Crystal record: La6P2SeS3 (C2)

This crystal was derived from La3PSe2 (Immm) by replacing 75% of the Se by S in an ordered pattern.

Method
We optimised the atoms and lattice with plane-wave r2SCAN in our DFT code, keeping the symmetry. We then ran BEEF-vdW (VASP) on the result. For comparison we relaxed it with PBEsol (our DFT code) and the machine-learned potential PET-OMAD-S.

Computing times, on virtual CPUs of a shared AMD EPYC server
Method | k-points | One run
r2SCAN (our DFT code) | 5×5×5 | 3 min on 1 CPU
PBEsol (our DFT code) | 5×5×5 | 2.1 min on 1 CPU
BEEF-vdW (VASP) | 5×5×5 | not given
r2SCAN+D4 (our DFT code) | 5×5×5 | 1.7 min on 1 CPU
PET-OMAD-S | n/a | 1 s on 1 CPU
One run is the wall time to compute the 12-atom cell from scratch, at fixed geometry with those k-points, plus any analysis of its bands, orbitals and charges, which differs between methods.

The formation energy's elemental references include orthorhombic P and the S8 molecule. BEEF-vdW is a GGA with nonlocal correlation for dispersion forces, fitted with surface chemistry in mind. The density of states is a broadened average over interpolated bands, and can be 20% or more from the value at the Fermi level itself.

Properties
Property | r2SCAN | PBEsol | PET-OMAD-S | BEEF-vdW
Formation energy (eV/atom) | −2.262 | −2.028 | −1.880 | n/a
Volume per atom (Å³) | 26.81 | 25.68 | 25.85 | n/a
Bulk modulus (GPa) | n/a | n/a | 74 | n/a
Density of states within 0.4 eV of E_F (states/eV per atom) | 0.45 | 0.46 | n/a | 0.54

It has no band gap in r2SCAN, and the states at the Fermi level are mainly La d.

Stability
At 0 K, r2SCAN finds no imaginary vibration at the zone centre.

Structure
The crystal is monoclinic (C2). Its primitive cell in extended XYZ format, in Å:
12
Lattice="4.2312 5.9801 0 4.2335 -5.9817 0 -2.1156 -2.99 -6.3552" pbc="T T T"
P 4.233 -2.991 -0.022
P 2.116 0 -6.354
S 4.233 -2.991 -4.214
S 0.001 -2.99 -4.239
S 6.348 -0.001 -2.117
Se 2.116 0 -2.123
La 6.315 -2.994 -6.316
La 2.151 -2.988 -6.316
La 2.112 -3.045 -2.076
La 6.354 -2.938 -2.076
La 4.201 -5.986 -4.317
La 4.265 0.003 -4.317